Trigonal Ge2As2Te5 from first principles

This crystal was modelled from Ge2As2Te5 (P-3m1) by rearranging the Ge and As atoms into a pattern of space group P3m1.

Method
The geometry is from rVV10 (our DFT code, 420 eV cutoff) under symmetry constraints.

Computing times, on virtual CPUs of a shared Intel Xeon (Granite Rapids) server
Method | k-points | One run
rVV10 (our DFT code) | 9×9×1 | 5.5 min on 2 CPUs
revTPSS (VASP) | 9×9×1 | not given
HSE06 (our DFT code) | 5×5×1 | 7.3 min on 16 CPUs
One run is the wall time to compute the 18-atom cell from scratch, at fixed geometry with those k-points, plus any analysis of its bands, orbitals and charges, which differs between methods.

The density of states is a broadened average over interpolated bands, and can be 20% or more from the value at the Fermi level itself. The geometry comes from the rVV10 functional, which tends to make lattice constants too large, by up to about 3%.

Structure
The crystal is trigonal (P3m1). Its primitive cell in extended XYZ format, in Å:
18
Lattice="-2.1096 -3.6539 0 4.2191 0 0 0 0 34.1279" pbc="T T T"
Ge 0 -2.436 10.366
Ge 0 0 14.203
Ge 0 0 2.771
Ge 0 0 20.045
As 0 -2.436 27.576
As 2.11 -1.218 6.532
As 2.11 -1.218 23.882
As 0 0 31.322
Te 2.11 -1.218 11.886
Te 2.11 -1.218 29.214
Te 0 -2.436 15.673
Te 0 -2.436 32.833
Te 2.11 -1.218 1.181
Te 2.11 -1.218 18.589
Te 0 0 8.177
Te 0 0 25.79
Te 0 -2.436 4.774
Te 0 -2.436 22.338

Properties
Property | rVV10
Formation energy (eV/atom) | −0.036
Volume per atom (Å³) | 29.23
Density of states within 0.4 eV of E_F (states/eV per atom) | 0.30

It has no band gap in rVV10, and the states at the Fermi level are mainly Te p and As p.

Stability
In rVV10 another ordering, of space group P-3m1, lies 8 meV/atom lower.